ZrTi3W2Si4 (Amm2)

This crystal was derived from Ti2WSi2 (P4/mbm) by replacing 25% of the Ti by Zr in an ordered pattern.

Structure relaxed by r2SCAN in our DFT code. Relaxed separately: PBEsol (our DFT code) and the machine-learned potential PET-OMAD-S.

Computing times, on virtual CPUs of a shared AMD EPYC server
Method | k-points | One run
r2SCAN (our DFT code) | 5×5×9 | 64 s on 1 CPU
PBEsol (our DFT code) | 5×5×9 | 38 s on 1 CPU
r2SCAN+rVV10 (VASP) | 5×5×9 | not given
PET-OMAD-S | n/a | under 1 s on 1 CPU
One run is the wall time to compute the 10-atom cell from scratch, at fixed geometry with those k-points, plus any analysis of its bands, orbitals and charges, which differs between methods.

The density of states is a broadened average over interpolated bands, and can be 20% or more from the value at the Fermi level itself. A review of the runs doubts the shear modulus from r2SCAN (our DFT code), as the k-mesh, or the interpolation on it, may be too coarse.

Property | r2SCAN | PBEsol | PET-OMAD-S
Formation energy (eV/atom) | −0.701 | −0.737 | −0.744
Volume per atom (Å³) | 15.31 | 15.04 | 14.98
Bulk modulus (GPa) | 187 | 189 | 175
Density of states within 0.4 eV of E_F (states/eV per atom) | 0.41 | 0.45 | n/a
Shear modulus (GPa) | 122 | 123 | 112
Debye temperature from elasticity (K) | 527 | 528 | 503

It has no band gap in r2SCAN, and the states at the Fermi level are mainly Ti d and W d.

At 0 K, PBEsol finds no imaginary vibration at the zone centre. Its r2SCAN energy of mixing from Ti2WSi2 and Zr2WSi2 in the P4/mbm structure is +24 meV/atom.

Orthorhombic, Amm2 (No. 38), with a = 3.556 Å, b = 9.218 Å, c = 9.339 Å
Si 2b (1/2, 0, 0.880), 2b (1/2, 0, 0.131), 4e (1/2, 0.132, 0.494)
Zr 2a (0, 0, 0.673)
Ti 2a (0, 0, 0.325), 4d (0, 0.171, 0.003)
W 4e (1/2, 0.249, 0.249)